Crystal record: Rb2CrW3O12 (C2/m)

The starting structure is that of Cs2TiW3O12 (R-3m), with Ti replaced by Cr, and Cs replaced by Rb.

Method
VASP relaxed the atoms and the lattice in PBE+U, with PBE PAW potentials (O, Cr_pv, Rb_sv, W_sv), a 520 eV cutoff, Gaussian smearing of 0.05 eV, U = 3.7 eV on Cr d, U = 6.2 eV on W d and 4×4×4 k-points along the computed cell's own vectors. r2SCAN was run once at that geometry, with no U, from the same starting spins. Its potential for Cr has the 3p shell in the core. The spins are collinear and spin–orbit coupling is left out, so no moment has an orbital part. An atom's moment is the part within a sphere round it, so the atoms' moments needn't add up to the cell's. In a test, such moments on V to Ni lay typically 0.2 to 0.4 μB from measured ordered moments.

Computing times, on virtual CPUs of a shared server
Method | k-points | Work | Runs | Total CPU time
PBE+U (VASP) | 4×4×4 | 1 cell of 18 atoms, relaxed | 21 | 11 h
r2SCAN (VASP) | 4×4×4 | 1 cell of 18 atoms, fixed geometry | 1 | 69 min
A total includes any relaxation, mostly from another method's geometry, and further runs for band edges, spin states, other properties or references, whose cells and meshes can differ.

The relaxed crystal lies within 0.1 Å of the higher symmetry R-3m. In a test of crystals so near a higher symmetry, about one in twenty had stopped over 1 meV per atom short of its minimum. The PBE+U formation energy is against the pure elements, each relaxed by the same method but with no U on Cr or W. It includes the fitted corrections of Wang et al. (2021) that the Materials Project uses: −0.687 eV for each O, −1.999 eV for each Cr and −4.438 eV for each W. In a test on known compounds, such values lay typically 0.05 eV per atom from measured enthalpies, and over 0.18 in one case of ten. It doesn't show whether the crystal is stable against other compounds.

Results
Net spin moment of the 18-atom cell: PBE+U gives 2.00 μB, r2SCAN gives 2.00 μB
Formation energy: PBE+U gives −2.250 eV/atom
Volume: PBE+U gives 15.29 Å³ per atom

In PBE+U the state given has parallel spins, and a gap at the computed k-points. Its spins started with sizes of 4 μB on Cr and 0.6 μB on W. The crystal was relaxed from a start with parallel spins. No other order was tried, so the true one is left open. While the symmetry was kept, the lowest of these states had partly filled d levels and no gap. So it was relaxed again with no symmetry, which lets the d orbitals fill otherwise. That lowered it by 18 meV per atom, and gave the structure and values here. The orders weren't compared again. Any distortions of under 0.02 Å were then averaged out. The crystal started in the space group R-3m and ended in C2/m. That change may belong to this one state at 0 K, and need not be seen in a sample.

Structure
The crystal is monoclinic, C2/m (No. 12), with a = 12.447 Å, b = 7.357 Å, c = 7.260 Å, β = 124.1°. These and the sites are of the conventional cell, and the computed one has 18 atoms.

Element | Site | Position | Spin moment in PBE+U (μB) | Spin moment in r2SCAN (μB)
O | 4i | 0.3155, 0, 0.0595 | −0.01 | −0.01
O | 4i | 0.0604, 0, 0.3121 | −0.01 | 0.01
O | 8j | 0.3712, 0.3126, 0.3140 | 0.00 | 0.00
O | 8j | 0.1248, 0.1832, 0.0601 | −0.03 | −0.03
Cr | 2a | 0, 0, 0 | 2.06 | 1.99
Rb | 4i | 0.3642, 0, 0.6272 | 0.00 | 0.00
W | 2c | 0, 0, 1/2 | 0.02 | 0.02
W | 4e | 1/4, 1/4, 0 | 0.02 | 0.03